Sr2Pd3ZnAl2Ga2 (I212121)

This crystal was derived from Sr2Au3ZnGa4 (P-4m2) by replacing Au by Pd, then replacing 50% of the Ga by Al in an ordered pattern.

Method
r2SCAN: meta-GGA DFT (our DFT code), gave the structure
HSE06: hybrid DFT (our DFT code), relaxed for itself
PBEsol: plane-wave DFT (our DFT code), relaxed for itself
PET-OMat-S: machine-learned potential, relaxed for itself

Computing times, on virtual CPUs of a shared AMD EPYC server
Method | k-points | One run
r2SCAN (our DFT code) | 6×6×6 | 4.3 min on 2 CPUs
r2SCAN (VASP) | 6×6×6 | not given
PBEsol (our DFT code) | 6×6×6 | 2.9 min on 2 CPUs
r2SCAN+SOC (our DFT code) | 6×6×6 | 4.1 min on 8 CPUs
HSE06 (our DFT code) | 6×6×6 | 2.9 min on 16 CPUs
PET-OMat-S | n/a | under 1 s on 1 CPU
One run is the wall time to compute the 20-atom cell from scratch, at fixed geometry with those k-points, plus any analysis of its bands, orbitals and charges, which differs between methods.

HSE06 tends to make a metal's bands too wide and its moments too large, so a GGA is often nearer to measurement. The density of states is a broadened average over interpolated bands, and can be 20% or more from the value at the Fermi level itself.

Properties
Formation energy (eV/atom): r2SCAN gives −0.649, HSE06 gives −0.687, PBEsol gives −0.617, PET-OMat-S gives −0.620
Volume per atom (Å³): r2SCAN gives 20.11, HSE06 gives 20.36, PBEsol gives 19.66, PET-OMat-S gives 20.64
Bulk modulus (GPa): PET-OMat-S gives 70
Density of states within 0.4 eV of E_F (states/eV per atom): r2SCAN gives 0.50, HSE06 gives 0.45, PBEsol gives 0.53

It has no band gap in r2SCAN. It has none in HSE06 either.

Stability
At 0 K, PET-OMat-S finds a vibration that is very soft or unstable.

Structure
Orthorhombic, I212121 (No. 24), with a = 6.207 Å, b = 6.228 Å, c = 20.811 Å
Zn 4b (1/4, 0.988, 0)
Al 4a (0.255, 0, 1/4), 4c (0, 1/4, 0.9400)
Ga 4a (0.745, 0, 1/4), 4c (0, 1/4, 0.4343)
Sr 4c (0, 1/4, 0.6238), 4c (0, 1/4, 0.1235)
Pd 4b (1/4, 0.502, 0), 4c (0, 1/4, 0.8160), 4c (0, 1/4, 0.3108)